Cubic Sc4O from first principles

This crystal was built from La4O (Pm-3m) by replacing La by Sc.

How was it computed?
Our DFT code relaxed the cell in PBEsol, with our DFT code's soft PAW datasets, plane waves to 420 eV, Gaussian smearing of 0.1 eV. A copy was also relaxed with the hybrid HSE06 (our DFT code).

Computing times, on virtual CPUs of a shared AMD EPYC server
Method | k-points | One run
PBEsol (our DFT code) | 7×7×7 | 8.8 s on 1 CPU
r2SCAN (our DFT code) | 7×7×7 | 8 s on 1 CPU
HSE06 (our DFT code) | 6×6×6 | 32 s on 2 CPUs
One run is the wall time to compute the 5-atom cell from scratch, at fixed geometry with those k-points, plus any analysis of its bands, orbitals and charges, which differs between methods.

PBEsol: This metal's shear constants change too much with the k-mesh or smearing to give. The plasma energy is the unscreened one, from the bands' slopes on the Fermi surface, which was sampled on a fine grid of its own, and not on the k-mesh. It is not the plasmon's energy, which is shifted by transitions between bands. Among metals that have been measured, Drude fits to optical data mostly come within 10% of such values for simple and noble metals. They are up to about 40% lower for transition metals and their compounds, and lower still for strongly correlated ones. The product ρλ of resistivity and mean free path follows from the Fermi surface alone, which was sampled on a fine grid of its own, and not on the k-mesh. It assumes one mean free path λ for all electrons, and gives neither ρ nor λ by itself. The smaller it is, the less resistivity a thin film's or wire's surfaces add. As a guide to real films it is rough: among metals that have been measured, fits to resistivity against thickness match it for some, and are larger for most, at times tenfold. HSE06 tends to make a metal's bands too wide and its moments too large, so a GGA is often nearer to measurement.

Where are the atoms?
The crystal is cubic (Pm-3m). Its primitive cell in extended XYZ format, in Å:
5
Lattice="4.4867 0 0 0 4.4867 0 0 0 4.4867" pbc="T T T"
O 2.243 2.243 2.243
Sc 0 0 0
Sc 0 2.243 2.243
Sc 2.243 0 2.243
Sc 2.243 2.243 0

What is known of its stability?
At 0 K, PBEsol finds no imaginary vibration in a supercell of 135 atoms, though HSE06 finds it unstable against strain.

What does the calculation predict?
Property | PBEsol | HSE06
Formation energy (eV/atom) | −1.164 | −1.087
Volume per atom (Å³) | 18.06 | 18.99
Drude plasma energy (mean over directions), in eV | 3.81 | n/a
Resistivity times mean free path, ρλ (mean over directions), in 10⁻¹⁶ Ω m² | 8.3 | n/a

It has no band gap in PBEsol, and the states at the Fermi level are mainly Sc d. It has none in HSE06 either. LDA in the program GPAW has no result, as it didn't converge within the allowed steps.